Hexagonal ZrNbAs2 from first principles

This crystal was derived from ZrTiAs2 (P63mc) by replacing Ti by Nb.

Structure relaxed by r2SCAN in our DFT code. Relaxed separately: the hybrid HSE06 (our DFT code), PBEsol (our DFT code) and the machine-learned potential SevenNet-l3i5.

Computing times, on virtual CPUs of a shared AMD EPYC server
Method | k-points | One run
r2SCAN (our DFT code) | 12×12×3 | 36 s on 1 CPU
r2SCAN (VASP) | 12×12×3 | not given
PBEsol (our DFT code) | 12×12×3 | 29 s on 1 CPU
TM (VASP) | 12×12×3 | not given
r2SCAN+D3(BJ) (our DFT code) | 12×12×3 | 35 s on 1 CPU
HSE06 (our DFT code) | 10×10×3 | 44 s on 8 CPUs
SevenNet-l3i5 | n/a | under 1 s on 1 CPU
PBEsol+DMFT (w2dynamics) | 12×12×4 | not given
One run is the wall time to compute the 8-atom cell from scratch, at fixed geometry with those k-points, plus any analysis of its bands, orbitals and charges, which differs between methods. DMFT's k-points and times are for primitive cells, which can have fewer atoms, and one run covers its bands and all the iterations of its loop.

A machine-learned potential finds that this structure, once disturbed, distorts and gains at least 38 meV per atom. HSE06 tends to make a metal's bands too wide and its moments too large, so a GGA is often nearer to measurement. The density of states is a broadened average over interpolated bands, and can be 20% or more from the value at the Fermi level itself.

The crystal is hexagonal, P63mc (No. 186), with a = 3.793 Å, c = 12.394 Å. Its sites are Nb 2b (1/3, 2/3, 0.2680); As 2a (0, 0, 0.3771), 2b (2/3, 1/3, 0.1362); Zr 2b (2/3, 1/3, 0.4977).

Property | r2SCAN | HSE06 | PBEsol | SevenNet-l3i5
Formation energy (eV/atom) | −0.932 | −0.939 | −0.841 | −0.845
Volume per atom (Å³) | 19.30 | 18.96 | 18.75 | 19.31
Bulk modulus (GPa) | n/a | n/a | 144 | 135
Density of states at E_F (states/eV per atom) | 0.51 | 0.41 | 0.53 | n/a
Shear modulus (GPa) | n/a | n/a | 69 | 44
Debye temperature from elasticity (K) | n/a | n/a | 381 | 310
Highest phonon at Γ (cm⁻¹) | n/a | n/a | 277 | 261

It has no band gap in r2SCAN, and the states at the Fermi level are mainly Nb d and Zr d. It has none in HSE06 either. Dynamical mean-field theory (PBEsol+DMFT in w2dynamics; U = 3 eV and J = 0.48 eV on Nb d; a static U of 2 eV on As p) describes the paramagnet at 600 K. Such results depend on U and J, and some true Mott insulators stay metals. The paramagnet is a Fermi liquid. It has a mass enhancement of 1.1 and no large unscreened d moment.

At 0 K, PBEsol finds no imaginary vibration at the zone centre, though SevenNet-l3i5 finds it unstable, with imaginary vibration in a supercell of 32 atoms (down to 55i cm⁻¹).